Relaxed structures: BaAu2GaAl

In BaAu2GaAl, one Au atom in 12 (4-fold site) was replaced by Ni or Cd. All runs used one cell of 30 atoms, in which the atoms and the lattice relaxed.

BaAu2GaAl (Cmme), relaxed in PBEsol:
{"group": "Cmme", "cell": {"a": 6.529, "b": 6.535, "c": 10.373}, "sites": [["Al", "4g", 0, 0.25, 0.1181], ["Au", "4a", 0.25, 0, 0], ["Au", "4g", 0, 0.25, 0.3685], ["Ba", "4g", 0, 0.25, 0.7442], ["Ga", "4b", 0.25, 0, 0.5]]}

Ni substituting for Au (4-fold site) in BaAu2GaAl (Cmme), 1 in 12, relaxed in PBEsol:
{"group": "C222", "cell": {"a": 6.527, "b": 19.487, "c": 10.313}, "sites": [["Al", "4k", 0.25, 0.25, 0.8956], ["Al", "8l", 0.2366, 0.0753, 0.1179], ["Au", "2b", 0, 0.5, 0], ["Au", "4g", 0, 0.1588, 0], ["Au", "4g", 0, 0.3413, 0], ["Au", "4k", 0.25, 0.25, 0.6416], ["Au", "8l", 0.249, 0.085, 0.3704], ["Ba", "4k", 0.25, 0.25, 0.247], ["Ba", "8l", 0.2477, 0.4156, 0.7428], ["Ga", "2c", 0, 0.5, 0.5], ["Ga", "2d", 0, 0, 0.5], ["Ga", "4h", 0, 0.1706, 0.5], ["Ga", "4h", 0, 0.3293, 0.5], ["Ni", "2a", 0, 0, 0]]}

Ni substituting for Au (4-fold site) in BaAu2GaAl (Cmme), 1 in 12, relaxed in r2SCAN:
{"group": "C222", "cell": {"a": 6.584, "b": 19.724, "c": 10.409}, "sites": [["Al", "4k", 0.25, 0.25, 0.8969], ["Al", "8l", 0.237, 0.0754, 0.1155], ["Au", "2b", 0, 0.5, 0], ["Au", "4g", 0, 0.1585, 0], ["Au", "4g", 0, 0.3408, 0], ["Au", "4k", 0.25, 0.25, 0.6425], ["Au", "8l", 0.2487, 0.085, 0.37], ["Ba", "4k", 0.25, 0.25, 0.247], ["Ba", "8l", 0.2474, 0.4155, 0.7423], ["Ga", "2c", 0, 0.5, 0.5], ["Ga", "2d", 0, 0, 0.5], ["Ga", "4h", 0, 0.1711, 0.5], ["Ga", "4h", 0, 0.3286, 0.5], ["Ni", "2a", 0, 0, 0]]}

Ni substituting for Au (4-fold site) in BaAu2GaAl (Cmme), 1 in 12, relaxed in HSE06:
{"group": "C222", "cell": {"a": 6.605, "b": 20.049, "c": 10.273}, "sites": [["Al", "4k", 0.25, 0.25, 0.8948], ["Al", "8l", 0.2344, 0.0758, 0.1115], ["Au", "2b", 0, 0.5, 0], ["Au", "4g", 0, 0.1612, 0], ["Au", "4g", 0, 0.3402, 0], ["Au", "4k", 0.25, 0.25, 0.6409], ["Au", "8l", 0.2481, 0.0845, 0.3675], ["Ba", "4k", 0.25, 0.25, 0.2476], ["Ba", "8l", 0.2468, 0.4157, 0.7436], ["Ga", "2c", 0, 0.5, 0.5], ["Ga", "2d", 0, 0, 0.5], ["Ga", "4h", 0, 0.1703, 0.5], ["Ga", "4h", 0, 0.3294, 0.5], ["Ni", "2a", 0, 0, 0]]}

Ni substituting for Au (4-fold site) in BaAu2GaAl (Cmme), 1 in 12, relaxed in HSEsol:
{"group": "C222", "cell": {"a": 6.513, "b": 19.772, "c": 10.201}, "sites": [["Al", "4k", 0.25, 0.25, 0.897], ["Al", "8l", 0.235, 0.0747, 0.1152], ["Au", "2b", 0, 0.5, 0], ["Au", "4g", 0, 0.1589, 0], ["Au", "4g", 0, 0.3421, 0], ["Au", "4k", 0.25, 0.25, 0.6424], ["Au", "8l", 0.248, 0.0852, 0.3707], ["Ba", "4k", 0.25, 0.25, 0.2463], ["Ba", "8l", 0.2463, 0.4152, 0.7422], ["Ga", "2c", 0, 0.5, 0.5], ["Ga", "2d", 0, 0, 0.5], ["Ga", "4h", 0, 0.1716, 0.5], ["Ga", "4h", 0, 0.3282, 0.5], ["Ni", "2a", 0, 0, 0]]}

Cd substituting for Au (4-fold site) in BaAu2GaAl (Cmme), 1 in 12, relaxed in PBEsol:
{"group": "C222", "cell": {"a": 6.5, "b": 19.595, "c": 10.495}, "sites": [["Al", "4k", 0.25, 0.25, 0.8863], ["Al", "8l", 0.2328, 0.415, 0.1278], ["Au", "2b", 0, 0.5, 0], ["Au", "4g", 0, 0.1603, 0], ["Au", "4g", 0, 0.3328, 0], ["Au", "4k", 0.25, 0.25, 0.6366], ["Au", "8l", 0.248, 0.4151, 0.3737], ["Ba", "4k", 0.25, 0.25, 0.2523], ["Ba", "8l", 0.2447, 0.0841, 0.7404], ["Cd", "2a", 0, 0, 0], ["Ga", "2c", 0, 0.5, 0.5], ["Ga", "2d", 0, 0, 0.5], ["Ga", "4h", 0, 0.1699, 0.5], ["Ga", "4h", 0, 0.3303, 0.5]]}

Cd substituting for Au (4-fold site) in BaAu2GaAl (Cmme), 1 in 12, relaxed in r2SCAN:
{"group": "C222", "cell": {"a": 6.566, "b": 19.818, "c": 10.588}, "sites": [["Al", "4k", 0.25, 0.25, 0.8898], ["Al", "8l", 0.2315, 0.4154, 0.1269], ["Au", "2b", 0, 0.5, 0], ["Au", "4g", 0, 0.1589, 0], ["Au", "4g", 0, 0.3333, 0], ["Au", "4k", 0.25, 0.25, 0.6381], ["Au", "8l", 0.2472, 0.4146, 0.3743], ["Ba", "4k", 0.25, 0.25, 0.2509], ["Ba", "8l", 0.2441, 0.0843, 0.7399], ["Cd", "2a", 0, 0, 0], ["Ga", "2c", 0, 0.5, 0.5], ["Ga", "2d", 0, 0, 0.5], ["Ga", "4h", 0, 0.171, 0.5], ["Ga", "4h", 0, 0.3294, 0.5]]}

Cd substituting for Au (4-fold site) in BaAu2GaAl (Cmme), 1 in 12, relaxed in HSE06:
{"group": "C222", "cell": {"a": 6.541, "b": 19.829, "c": 10.692}, "sites": [["Al", "4k", 0.25, 0.25, 0.8957], ["Al", "8l", 0.2305, 0.4174, 0.1304], ["Au", "2b", 0, 0.5, 0], ["Au", "4g", 0, 0.1562, 0], ["Au", "4g", 0, 0.3365, 0], ["Au", "4k", 0.25, 0.25, 0.6463], ["Au", "8l", 0.2468, 0.4128, 0.3768], ["Ba", "4k", 0.25, 0.25, 0.2457], ["Ba", "8l", 0.2431, 0.0849, 0.7382], ["Cd", "2a", 0, 0, 0], ["Ga", "2c", 0, 0.5, 0.5], ["Ga", "2d", 0, 0, 0.5], ["Ga", "4h", 0, 0.1745, 0.5], ["Ga", "4h", 0, 0.3258, 0.5]]}

Cd substituting for Au (4-fold site) in BaAu2GaAl (Cmme), 1 in 12, relaxed in HSEsol:
{"group": "C222", "cell": {"a": 6.451, "b": 19.583, "c": 10.595}, "sites": [["Al", "4k", 0.25, 0.25, 0.8972], ["Al", "8l", 0.2317, 0.4186, 0.1333], ["Au", "2b", 0, 0.5, 0], ["Au", "4g", 0, 0.1549, 0], ["Au", "4g", 0, 0.3386, 0], ["Au", "4k", 0.25, 0.25, 0.6474], ["Au", "8l", 0.2471, 0.4123, 0.3795], ["Ba", "4k", 0.25, 0.25, 0.2443], ["Ba", "8l", 0.2431, 0.0853, 0.7369], ["Cd", "2a", 0, 0, 0], ["Ga", "2c", 0, 0.5, 0.5], ["Ga", "2d", 0, 0, 0.5], ["Ga", "4h", 0, 0.1756, 0.5], ["Ga", "4h", 0, 0.3247, 0.5]]}
